Relaxed structures: Ga2Al2AsP3

In Ga2Al2AsP3, one Al atom in 8 was replaced by Ge, Cd or Sn. All runs used one cell of 32 atoms, in which the atoms and the lattice relaxed.

Ge substituting for Al in Ga2Al2AsP3 (Fmm2), 1 in 8, relaxed in PBEsol (VASP):
32
Lattice="0 -7.8473 0 7.7845 3.9237 5.4779 -7.7854 -3.9237 5.4792" pbc="T T T"
As 0.008 -5.885 1.358
P -0.011 -1.962 1.379
Al -2 -5.885 2.722
Al 2.005 -5.885 2.757
Ge -1.893 -1.962 2.845
Al 1.898 -1.962 2.799
P -1.948 -7.772 4.109
P -1.948 -3.999 4.109
P 1.954 -3.937 4.11
P 1.954 0.013 4.11
Ga 3.909 -3.871 5.449
Ga 3.909 -0.053 5.449
Ga -3.903 -7.884 5.452
Ga 0.011 -7.788 5.452
Ga 0.011 -3.983 5.452
Ga -3.903 -3.887 5.452
P 0.012 -5.885 6.845
P -3.888 -1.962 6.819
As -0.007 -1.962 6.825
P 3.88 -1.962 6.827
As -3.9 -5.885 6.853
As 3.9 1.962 6.858
Al -1.893 -5.885 8.246
Al -1.998 -1.962 8.232
Al 1.985 -1.962 8.237
Al 1.892 -5.885 8.282
P -1.946 -7.851 9.574
P -1.946 -3.92 9.574
P 1.937 -3.91 9.591
P 1.937 -0.013 9.591
Ga -0.017 -3.876 10.934
Ga -0.017 -0.047 10.934

Cd substituting for Al in Ga2Al2AsP3 (Fmm2), 1 in 8, relaxed in PBEsol (VASP):
32
Lattice="0 -7.7682 0 7.8211 3.8841 5.5601 -7.822 -3.8841 5.5615" pbc="T T T"
P 0.083 -1.942 1.282
As 0 -5.826 1.372
Al -2.007 -5.826 2.782
Al 1.987 -5.826 2.8
Cd -1.886 -1.942 2.802
Al 1.861 -1.942 2.796
P -5.83 -7.775 4.159
P -5.83 -3.878 4.159
P 1.918 -3.879 4.161
P 5.865 -3.886 4.174
P 1.918 -0.006 4.161
P 5.865 0.002 4.174
P -1.96 -7.671 4.279
P -1.96 -3.981 4.279
Ga 3.883 -3.838 5.498
Ga 3.883 -0.046 5.498
Ga -3.919 -7.786 5.567
Ga 0.001 -7.694 5.565
Ga 0.001 -3.959 5.565
Ga -3.919 -3.866 5.567
As 3.851 -5.826 6.871
P 3.908 -1.942 6.925
P -3.918 -9.71 6.955
As -3.928 -5.826 7.021
P 0.015 -5.826 7.006
As 0.004 -1.942 6.961
Al -1.905 -5.826 8.379
Al 1.946 -5.826 8.355
Al -2.007 -1.942 8.362
Al 2.019 -1.942 8.359
Ga 0.025 -3.842 11.056
Ga 0.025 -0.043 11.056

Sn substituting for Al in Ga2Al2AsP3 (Fmm2), 1 in 8, relaxed in PBEsol (VASP):
32
Lattice="0 -7.8974 0 7.8097 3.9487 5.4904 -7.8196 -3.9487 5.5045" pbc="T T T"
As 0.008 -5.923 1.346
P 0.081 -1.974 1.284
Al -2.012 -5.923 2.71
Al 2.004 -5.923 2.763
Al 1.892 -1.974 2.812
Sn -1.89 -1.974 2.883
P 1.932 -3.961 4.11
P 1.932 0.012 4.11
P -1.966 -7.709 4.216
P -1.966 -4.137 4.216
Ga 3.904 -3.881 5.43
Ga 3.904 -0.068 5.43
Ga -3.943 -7.914 5.516
Ga 0.023 -7.818 5.509
Ga 0.023 -4.028 5.509
Ga -3.943 -3.932 5.516
As 3.832 -5.923 6.791
As -0.015 -1.974 6.849
P 3.883 -1.974 6.831
As -3.928 -5.923 6.926
P 0.014 -5.923 6.909
P -3.914 -1.974 6.85
Al -1.905 -5.923 8.287
Al 1.909 -5.923 8.31
Al -2.013 -1.974 8.261
Al 1.99 -1.974 8.259
P -1.962 -7.903 9.6
P -1.962 -3.943 9.6
P 1.961 -3.938 9.606
P 1.961 -0.011 9.606
Ga -0.006 -3.918 10.931
Ga -0.006 -0.031 10.931
